Relaxed structures: In2S2Se

Films of In2S2Se with (100) faces were cut to different thicknesses. Each has the bulk's composition, and bare surfaces. Indices refer to the conventional cell of the ordered crystal (C2). The in-plane lattice was held at the bulk's, and all atoms relaxed.

The (100) surface of In2S2Se (C2), 4.9 Å film, relaxed in PBE (GPAW):
10
Lattice="7.1644 0 0 0 6.7843 0 0 0 15.9624" pbc="T T F"
Se 5.872 6.096 6.196
S 2.315 0.657 6.341
In 4.694 1.499 7.337
In 1.145 5.321 7.316
S 6.699 3.05 7.981
S 3.117 3.726 7.981
In 1.54 1.499 8.625
In 5.089 5.321 8.647
S 3.919 0.657 9.621
Se 0.362 6.096 9.766

The (100) surface of In2S2Se (C2), 9.9 Å film, relaxed in PBE (GPAW):
20
Lattice="7.1644 0 0 0 6.7843 0 0 0 20.9112" pbc="T T F"
Se 5.903 5.854 6.33
S 2.341 0.92 6.502
In 1.233 5.607 7.313
In 4.76 1.168 7.391
S 2.969 3.871 7.727
S 6.468 2.944 7.755
In 1.431 1.949 8.77
In 5.034 4.881 8.941
S 3.876 0.402 9.657
Se 0.263 6.325 9.688
Se 1.924 2.932 11.223
S 5.476 3.794 11.254
In 4.318 1.489 11.97
In 0.755 5.341 12.142
S 6.382 0.479 13.184
S 2.884 6.336 13.156
In 4.591 4.56 13.52
In 0.954 2.215 13.598
S 7.01 4.313 14.409
Se 3.449 2.462 14.581

The (100) surface of In2S2Se (C2), 14.8 Å film, relaxed in PBE (GPAW):
30
Lattice="7.1644 0 0 0 6.7843 0 0 0 25.86" pbc="T T F"
Se 5.972 5.851 6.252
S 2.419 0.944 6.445
In 1.306 5.619 7.244
In 4.865 1.189 7.3
S 6.583 2.945 7.806
S 3.075 3.901 7.763
In 1.605 1.953 8.781
In 5.164 4.902 8.946
S 3.922 0.51 9.573
Se 0.328 6.271 9.615
Se 1.729 2.69 11.4
S 5.329 4.002 11.426
In 4.317 1.651 11.848
In 0.706 5.078 12.022
S 6.234 0.274 12.93
S 2.652 6.481 12.93
In 4.598 5.078 13.838
In 0.987 1.651 14.012
S 7.14 4.002 14.434
Se 3.575 2.69 14.46
Se 4.976 6.271 16.245
S 1.382 0.51 16.287
In 0.14 4.902 16.914
In 3.699 1.953 17.079
S 5.885 2.945 18.054
S 2.229 3.901 18.097
In 0.439 1.189 18.56
In 3.998 5.619 18.616
S 2.885 0.944 19.415
Se 6.497 5.851 19.608

The (100) surface of In2S2Se (C2), 19.8 Å film, relaxed in PBE (GPAW):
40
Lattice="7.1644 0 0 0 6.7843 0 0 0 30.8088" pbc="T T F"
Se 5.968 5.875 6.251
S 2.414 0.97 6.456
In 1.296 5.645 7.249
In 4.859 1.204 7.312
S 6.566 2.968 7.797
S 3.066 3.93 7.752
In 1.59 1.991 8.773
In 5.153 4.922 8.949
S 3.919 0.518 9.586
Se 0.316 6.294 9.619
Se 1.711 2.676 11.381
S 5.315 4.022 11.417
In 4.317 1.669 11.855
In 0.697 5.064 11.998
S 2.638 6.459 12.948
S 6.233 0.274 12.963
In 4.612 5.093 13.86
In 1.017 1.612 14.044
Se 3.583 2.66 14.398
S 7.136 3.994 14.385
S 1.285 0.602 16.423
Se 4.838 6.052 16.41
In 0.239 5.004 16.765
In 3.809 1.701 16.949
S 2.188 3.666 17.846
S 5.783 3.067 17.86
In 0.559 1.672 18.811
In 4.104 5.061 18.954
S 3.106 0.63 19.392
Se 6.71 6.068 19.428
Se 0.941 2.902 21.19
S 4.503 3.91 21.223
In 3.268 1.53 21.86
In 6.831 5.383 22.036
S 1.855 6.36 23.012
S 5.355 0.538 23.056
In 3.562 4.596 23.497
In 7.125 2.253 23.56
S 6.007 4.362 24.353
Se 2.453 2.483 24.558
